Relaxed structures: Nb2W3Mo6

Films of Nb2W3Mo6 were cut with (100) or (110) faces. Each has the bulk's composition, and bare surfaces. Indices refer to the conventional cell of the ordered crystal (C2/m). The in-plane lattice was held at the bulk's, and all atoms relaxed.

Nb2W3Mo6 (C2/m), relaxed in PBEsol (GPAW):
{"group": "C2/m", "cell": {"a": 28.397, "b": 4.467, "c": 2.737, "beta": 93.63}, "sites": [["Mo", "4i", 0.0928, 0, 0.7283], ["Mo", "4i", 0.138, 0.5, 0.0869], ["Mo", "4i", 0.2274, 0.5, 0.8195], ["Nb", "4i", 0.047, 0.5, 0.3641], ["W", "2a", 0, 0, 0], ["W", "4i", 0.1827, 0, 0.4559]]}

The (100) surface of Nb2W3Mo6 (C2/m), 14.2 Å film, relaxed in r2SCAN (VASP):
11
Lattice="4.5009 0 0 0 2.7591 0 0 0 25.9" pbc="T T F"
Mo 0 2.733 6.621
W 2.25 0.94 7.698
Mo 0 1.924 8.981
Mo 2.25 0.048 10.273
Nb 0 0.955 11.618
W 2.25 1.851 12.95
Nb 0 2.746 14.282
Mo 2.25 0.894 15.627
Mo 0 1.778 16.918
W 2.25 0.002 18.202
Mo 0 0.968 19.279

The (100) surface of Nb2W3Mo6 (C2/m), 14.2 Å film, relaxed in PBEsol (GPAW):
11
Lattice="4.467 0 0 0 2.7365 0 0 0 25.9" pbc="T T F"
Mo 0 2.708 6.668
W 2.234 0.931 7.737
Mo 0 1.899 9.019
Mo 2.234 0.047 10.297
Nb 0 0.946 11.629
W 2.234 1.836 12.95
Nb 0 2.725 14.271
Mo 2.234 0.887 15.603
Mo 0 1.772 16.881
W 2.234 0.003 18.163
Mo 0 0.963 19.232

The (110) surface of Nb2W3Mo6 (C2/m), 8.8 Å film, relaxed in r2SCAN (VASP):
22
Lattice="2.7591 0 0 -0.9084 14.4507 0 0 0 21.4247" pbc="T T F"
Nb 1.006 1.015 6.6
Mo 0.024 3.567 7.001
Mo 1.866 6.082 7.4
W 0.936 8.614 7.802
Mo 0.017 11.156 8.09
W 1.83 13.712 8.445
Mo 1.856 1.886 8.887
W 0.928 4.446 9.3
Mo -0.006 6.989 9.712
Mo 1.828 9.518 10.085
Nb 0.915 12.084 10.475
Nb 0.935 0.262 10.95
Mo 0.023 2.828 11.34
Mo 1.857 5.356 11.712
W 0.923 7.899 12.125
Mo -0.005 10.459 12.538
W 1.871 13.084 12.979
Mo 1.833 1.189 13.335
W 0.915 3.731 13.623
Mo -0.015 6.264 14.025
Mo 1.827 8.778 14.423
Nb 0.844 11.33 14.825

The (110) surface of Nb2W3Mo6 (C2/m), 8.8 Å film, relaxed in PBEsol (GPAW):
22
Lattice="2.7365 0.0002 0 -0.9 14.3453 0 0 0 21.4247" pbc="T T F"
Nb 0.99 1.014 6.635
Mo 0.028 3.532 7.03
Mo 1.848 6.028 7.422
W 0.922 8.542 7.818
Mo 0.008 11.068 8.115
W 1.814 13.609 8.464
Mo 1.837 1.865 8.91
W 0.922 4.408 9.316
Mo -0.003 6.94 9.723
Mo 1.817 9.457 10.09
Nb 0.911 12.001 10.482
Nb 0.926 0.254 10.943
Mo 0.019 2.799 11.334
Mo 1.839 5.315 11.702
W 0.915 7.847 12.109
Mo 0 10.391 12.515
W 1.859 12.992 12.961
Mo 1.829 1.188 13.31
W 0.914 3.713 13.607
Mo -0.012 6.227 14.003
Mo 1.808 8.723 14.395
Nb 0.846 11.241 14.79
